Magnetic moments of BiCo7O12 (Im-3)

The starting structure is that of BiMn7O12 (Cm), with Mn replaced by Co.

Method
VASP relaxed the atoms and the lattice in PBE+U, with PBE PAW potentials (O, Co, Bi), a 520 eV cutoff, Gaussian smearing of 0.05 eV, U = 3.32 eV on Co d and 5×5×5 k-points along the computed cell's own vectors. r2SCAN was run once at that geometry, with no U, from the same starting spins. The spins are collinear and spin–orbit coupling is left out, so no moment has an orbital part. An atom's moment is the part within a sphere round it, so the atoms' moments needn't add up to the cell's. In a test, such moments on V to Ni lay typically 0.2 to 0.4 μB from measured ordered moments. In a test, a search of spin orders like the one below ended with antiparallel spins for three in four known antiferromagnets, and with parallel ones for seven in eight ferromagnets.

Computing times, on virtual CPUs of a shared Intel Xeon server
Method | k-points | Work | Runs | Total CPU time
PBE+U (VASP) | 5×5×5 | 1 cell of 20 atoms, relaxed | 15 | 26 h
r2SCAN (VASP) | 5×5×5 | 1 cell of 20 atoms, fixed geometry | 1 | 3.4 h
A total includes any relaxation, mostly from another method's geometry, and further runs for band edges, spin states, other properties or references, whose cells and meshes can differ.

The PBE+U formation energy is against the pure elements, each relaxed by the same method but with no U on Co. It includes the fitted corrections of Wang et al. (2021) that the Materials Project uses: −0.687 eV for each O and −1.638 eV for each Co. In a test on known compounds, such values lay typically 0.05 eV per atom from measured enthalpies, and over 0.18 in one case of ten. It doesn't show whether the crystal is stable against other compounds.

Structure
The crystal is cubic (Im-3). Its 20-atom cell in POSCAR format:
BiCo7O12
1.0
5.0941 -3.602 -0.0062
5.0941 3.602 -0.0062
-5.0879 0 5.1002
O Co Bi
12 7 1
Direct
0.1746 0.1746 0.8636
0.8206 0.8206 0.5097
0.8206 0.8206 0.1309
0.1746 0.1746 0.4848
0.3082 0.687 0.8203
0.687 0.3082 0.8203
0.51 0.8639 0.6866
0.8639 0.51 0.6866
0.687 0.3082 0.1742
0.3082 0.687 0.1742
0.4852 0.1312 0.3079
0.1312 0.4852 0.3079
0.9976 0.9976 0.4972
0.4976 0.4976 0.9972
0.4976 0.4976 0.4972
0.4976 0.9976 0.9972
0.9976 0.4976 0.9972
0.4976 0.9976 0.4972
0.9976 0.4976 0.4972
0.9976 0.9976 0.9972

Spin moments in μB, in the same order of atoms:
PBE+U: 0.00 0.00 0.00 0.00 −0.01 −0.01 0.02 0.02 −0.01 −0.01 0.02 0.02 1.95 1.92 −1.92 −0.01 −0.01 −0.01 −0.01 0.02
r2SCAN: 0.02 0.02 0.02 0.02 0.00 0.00 0.00 0.00 0.00 0.00 0.00 0.00 1.88 1.83 −1.85 −0.01 −0.01 −0.01 −0.01 0.02

Results
Property | Method and value
Net spin moment of the 20-atom cell | PBE+U gives 2.00 μB, r2SCAN gives 2.00 μB
Formation energy | PBE+U gives −1.278 eV/atom
Volume | PBE+U gives 9.35 Å³ per atom

In PBE+U the state given has antiparallel spins that don't cancel, and a gap at the computed k-points. Its spins started with sizes of 0.6 μB on some of the Co. The crystal was first relaxed from a start with parallel spins, and one other pattern of signs was then tried at that geometry. That lay 12 meV per atom of Co below the first state, so it was relaxed in its turn and is the one given. The first had parallel spins, with a net moment of 6.00 μB for this cell. An order that wasn't tried may lie lower. The relaxation kept the symmetry of the atoms and their starting spins. Any distortions of under 0.02 Å were then averaged out. The crystal started in the space group Cm and ended in Im-3. That change may belong to this one state at 0 K, and need not be seen in a sample.